Relaxed structures: Mg3Au

The outermost plane of Mg on both faces of a (0001) film of Mg3Au was replaced by Al, Sc or Mn. The film has 8 atoms in its cell. They relaxed, at the in-plane lattice that an earlier step gave it.

A (0001) film of Mg3Au, about 8 Å thick, relaxed in PBE (GPAW):
8
Lattice="4.7122 0 0 -2.3561 4.0809 0 0 0 20.2018" pbc="T T F"
Mg 2.356 1.36 6.647
Au 0 2.721 7.893
Mg 0 0 8.079
Mg 2.356 1.36 9.536
Mg 0 2.721 10.666
Mg 0 0 12.122
Au 2.356 1.36 12.309
Mg 0 2.721 13.555

A (0001) film of Mg3Au, about 8 Å thick, with Al for the outermost Mg, relaxed in PBE (GPAW):
8
Lattice="4.7122 0 0 -2.3561 4.0809 0 0 0 19.9441" pbc="T T F"
Al 2.356 1.36 6.715
Au 0 2.721 7.711
Mg 0 0 7.791
Mg 2.356 1.36 9.467
Mg 0 2.721 10.477
Mg 0 0 12.153
Au 2.356 1.36 12.233
Al 0 2.721 13.229

A (0001) film of Mg3Au, about 8 Å thick, with Sc for the outermost Mg, relaxed in PBE (GPAW):
8
Lattice="4.7122 0 0 -2.3561 4.0809 0 0 0 19.9441" pbc="T T F"
Sc 2.356 1.36 6.577
Au 0 2.721 7.579
Mg 0 0 8.153
Mg 2.356 1.36 9.53
Mg 0 2.721 10.414
Mg 0 0 11.791
Au 2.356 1.36 12.365
Sc 0 2.721 13.367

A (0001) film of Mg3Au, about 8 Å thick, with Mn for the outermost Mg, spin-polarized, relaxed in PBE (GPAW):
8
Lattice="4.7122 0 0 -2.3561 4.0809 0 0 0 19.9441" pbc="T T F"
Mn 2.356 1.36 6.729
Au 0 2.721 7.73
Mg 0 0 7.829
Mg 2.356 1.36 9.422
Mg 0 2.721 10.522
Mg 0 0 12.115
Au 2.356 1.36 12.214
Mn 0 2.721 13.215
